Relaxed structures: Ba2Sn

In Ba2Sn, one Sn atom in 8 was replaced by Cd, In or Bi. All runs used one cell of 24 atoms, in which the atoms and the lattice relaxed.

Ba2Sn (Pnma), relaxed in PBEsol (VASP):
{"group": "Pnma", "cell": {"a": 8.523, "b": 5.548, "c": 10.546}, "sites": [["Ba", "4c", 0.0246, 0.25, 0.682], ["Ba", "4c", 0.1572, 0.25, 0.0791], ["Sn", "4c", 0.247, 0.25, 0.3948]]}

Cd substituting for Sn in Ba2Sn (Pnma), 1 in 8, spin-polarized, relaxed in PBEsol (VASP):
24
Lattice="-8.218 5.6523 0.0197 8.218 5.6523 -0.0197 0.0225 -5.6523 -10.618" pbc="T T T"
Ba -1.329 -1.413 -9.798
Ba -1.363 4.239 -9.784
Cd 2.171 -1.413 -9.556
Sn 2.138 4.239 -9.539
Ba -3.884 1.37 -8.584
Ba 4.334 1.456 -8.604
Ba 0.148 1.498 -7.265
Ba 0.148 6.981 -7.265
Sn -1.932 -1.413 -6.401
Sn -2.058 4.239 -6.399
Ba 2.612 -1.413 -6.187
Ba 2.763 4.239 -6.165
Ba -2.712 1.411 -4.454
Ba 5.506 1.415 -4.474
Sn 1.995 1.406 -4.232
Sn 1.995 7.072 -4.232
Ba -0.153 -1.413 -3.301
Ba -0.15 4.239 -3.329
Ba 3.97 4.239 -2.056
Ba -4.274 4.239 -1.987
Sn -2.127 1.414 -1.068
Sn -2.127 7.064 -1.068
Ba 1.409 1.429 -0.844
Ba 1.409 7.05 -0.844

In substituting for Sn in Ba2Sn (Pnma), 1 in 8, spin-polarized, relaxed in PBEsol (VASP):
24
Lattice="-8.1875 5.6391 0.0113 8.1875 5.6391 -0.0113 0.0133 -5.6391 -10.6529" pbc="T T T"
Ba -1.382 -1.41 -9.814
Ba -1.416 4.229 -9.819
In 2.141 -1.41 -9.568
Sn 2.122 4.229 -9.547
Ba 4.282 1.424 -8.653
Ba -3.905 1.396 -8.641
Ba 0.164 1.443 -7.313
Ba 0.164 7.016 -7.313
Sn -1.956 -1.41 -6.417
Sn -1.997 4.229 -6.424
Ba 2.648 -1.41 -6.188
Ba 2.71 4.229 -6.169
Ba -2.679 1.412 -4.484
Ba -2.679 7.047 -4.484
Sn 1.981 1.403 -4.23
Sn 1.981 7.056 -4.23
Ba -0.16 -1.41 -3.312
Ba -0.151 4.229 -3.304
Ba -4.267 4.229 -1.997
Ba 3.946 4.229 -2.044
Sn -2.115 1.414 -1.101
Sn -2.115 7.045 -1.101
Ba 1.421 1.418 -0.841
Ba 1.421 7.041 -0.841

Bi substituting for Sn in Ba2Sn (Pnma), 1 in 8, relaxed in PBEsol (VASP) (doubtful):
24
Lattice="-8.2457 5.6908 -0.0023 8.2457 5.6908 0.0023 -0.0032 -5.6908 -10.5243" pbc="T T T"
Ba -1.52 -1.423 -9.674
Ba -1.33 4.268 -9.671
Bi 2.079 -1.423 -9.492
Sn 2.175 4.268 -9.506
Ba -3.96 1.424 -8.468
Ba 4.286 1.422 -8.466
Ba 0.134 1.436 -7.284
Ba 0.134 7.1 -7.284
Sn -2.026 -1.423 -6.291
Sn -2.019 4.268 -6.297
Ba -5.537 4.268 -6.068
Ba 2.703 4.268 -6.119
Ba -2.706 1.424 -4.398
Ba -2.706 7.113 -4.398
Sn 2.008 1.43 -4.244
Sn 2.008 7.107 -4.244
Ba -0.157 -1.423 -3.272
Ba -0.155 4.268 -3.275
Ba 4 4.268 -2.051
Ba -4.257 4.268 -2.027
Sn -2.118 1.406 -1.003
Sn -2.118 7.13 -1.003
Ba 1.397 1.391 -0.879
Ba 1.397 7.146 -0.879
